Relaxed structures: IrCo2Pt

Films of IrCo2Pt with (100) faces were cut to different thicknesses. Each has the bulk's composition, and bare surfaces. Indices refer to the conventional cell of the ordered crystal (P4/nmm). On the tetragonal axes of the simpler crystal in which Co and Ir aren't told apart, (100) is of the type {110}. The in-plane lattice was held at the bulk's, and all atoms relaxed.

The (100) surface of IrCo2Pt (P4/nmm), 3.7 Å film, spin-polarized, relaxed in PBEsol:
8
Lattice="3.7093 0 0 0 7.3142 0 0 0 14.8538" pbc="T T F"
Pt 0 0.071 6.455
Co 1.855 5.42 6.56
Ir 1.855 1.928 6.674
Co 0 3.567 6.653
Co 1.855 3.747 8.201
Ir 0 5.386 8.18
Co 0 1.894 8.294
Pt 1.855 7.244 8.399

The (100) surface of IrCo2Pt (P4/nmm), 5.6 Å film, spin-polarized, relaxed in PBEsol:
12
Lattice="3.7093 0 0 0 7.3142 0 0 0 16.7076" pbc="T T F"
Pt 0 0.045 6.445
Ir 1.855 1.987 6.55
Co 1.855 5.318 6.593
Co 0 3.619 6.672
Co 0 1.951 8.354
Co 1.855 3.657 8.354
Ir 0 5.39 8.354
Pt 1.855 7.29 8.354
Co 0 3.619 10.035
Co 1.855 5.318 10.114
Ir 1.855 1.987 10.157
Pt 0 0.045 10.262

The (100) surface of IrCo2Pt (P4/nmm), 7.4 Å film, spin-polarized, relaxed in PBEsol:
16
Lattice="3.7093 0 0 0 7.3142 0 0 0 18.5614" pbc="T T F"
Pt 0 0.045 6.435
Ir 1.855 2.002 6.576
Co 1.855 5.287 6.598
Co 0 3.588 6.694
Co 0 1.935 8.346
Ir 0 5.376 8.287
Pt 1.855 7.299 8.314
Co 1.855 3.649 8.418
Co 0 3.665 10.144
Pt 0 0.015 10.248
Co 1.855 5.379 10.215
Ir 1.855 1.939 10.274
Co 1.855 3.726 11.867
Co 0 2.027 11.963
Ir 0 5.312 11.985
Pt 1.855 7.269 12.126
